Relaxed structures: ScCl3

In ScCl3, a fraction x of the Sc atoms was replaced by Al. Every composition used one cell of 8 atoms with 2 of these sites, and the atoms and the lattice relaxed.

ScCl3 (R-3), relaxed in r2SCAN+D3(BJ) (VASP):
{"group": "R-3", "cell": {"a": 6.35, "c": 17.55}, "sites": [["Cl", "18f", 0.0005, 0.6447, 0.9195], ["Sc", "6c", 0, 0, 0.3335]]}

ScCl3 (R-3), relaxed in rev-vdW-DF2 (Quantum ESPRESSO):
{"group": "R-3", "cell": {"a": 6.349, "c": 17.613}, "sites": [["Cl", "18f", 0.0004, 0.6448, 0.9196], ["Sc", "6c", 0, 0, 0.3334]]}

ScCl3 (R-3), relaxed in LDA (SIESTA):
{"group": "R-3", "cell": {"a": 6.192, "c": 16.778}, "sites": [["Cl", "18f", 0.0005, 0.6496, 0.9167], ["Sc", "6c", 0, 0, 0.3335]]}

ScAlCl6 (R3), relaxed in r2SCAN+D3(BJ) (VASP):
{"group": "R3", "cell": {"a": 6.15, "c": 17.409}, "sites": [["Al", "3a", 0, 0, 0.3334], ["Cl", "9b", 0.0107, 0.3123, 0.2554], ["Cl", "9b", 0.0142, 0.7002, 0.4114], ["Sc", "3a", 0, 0, 0.6662]]}

ScAlCl6 (R3), relaxed in rev-vdW-DF2 (Quantum ESPRESSO):
{"group": "R3", "cell": {"a": 6.169, "c": 17.499}, "sites": [["Al", "3a", 0, 0, 0.3334], ["Cl", "9b", 0.0116, 0.3144, 0.2553], ["Cl", "9b", 0.0146, 0.6987, 0.4115], ["Sc", "3a", 0, 0, 0.6662]]}

ScAlCl6 (R3), relaxed in LDA (SIESTA):
{"group": "R3", "cell": {"a": 6.023, "c": 16.74}, "sites": [["Al", "3a", 0, 0, 0.3335], ["Cl", "9b", 0.0063, 0.3156, 0.2522], ["Cl", "9b", 0.0109, 0.6929, 0.4146], ["Sc", "3a", 0, 0, 0.666]]}

AlCl3 (R-3), relaxed in r2SCAN+D3(BJ) (VASP):
{"group": "R-3", "cell": {"a": 5.907, "c": 17.384}, "sites": [["Al", "6c", 0, 0, 0.3334], ["Cl", "18f", 0.0004, 0.3571, 0.924]]}

AlCl3 (R-3), relaxed in rev-vdW-DF2 (Quantum ESPRESSO):
{"group": "R-3", "cell": {"a": 5.949, "c": 17.437}, "sites": [["Al", "6c", 0, 0, 0.3334], ["Cl", "18f", 0.0004, 0.3562, 0.9235]]}

AlCl3 (R-3), relaxed in LDA (SIESTA):
{"group": "R-3", "cell": {"a": 5.843, "c": 16.745}, "sites": [["Al", "6c", 0, 0, 0.3335], ["Cl", "18f", 0.0006, 0.3515, 0.9206]]}
